Relaxed structures: GaBNP

In GaBNP, one N atom in 9 was replaced by C or S. All runs used one cell of 36 atoms, in which the atoms and the lattice relaxed.

S substituting for N in GaBNP (P-6m2), 1 in 9, relaxed in PBE+D3(BJ) (VASP):
{"group": "R3m", "cell": {"a": 9.661, "c": 19.594}, "sites": [["B", "9b", 0.1109, 0.5554, 0.5642], ["B", "9b", 0.1111, 0.2222, 0.2259], ["B", "9b", 0.1111, 0.2222, 0.558], ["Ga", "9b", 0.0846, 0.5423, 0.7019], ["Ga", "9b", 0.1103, 0.2207, 0.7193], ["Ga", "9b", 0.1108, 0.2216, 0.388], ["N", "3a", 0, 0, 0.3907], ["N", "3a", 0, 0, 0.726], ["N", "18c", 0.0046, 0.3351, 0.3867], ["P", "9b", 0.2217, 0.1109, 0.2241], ["P", "9b", 0.2221, 0.4442, 0.5578], ["P", "9b", 0.2221, 0.4442, 0.223], ["S", "3a", 0, 0, 0.0762]]}
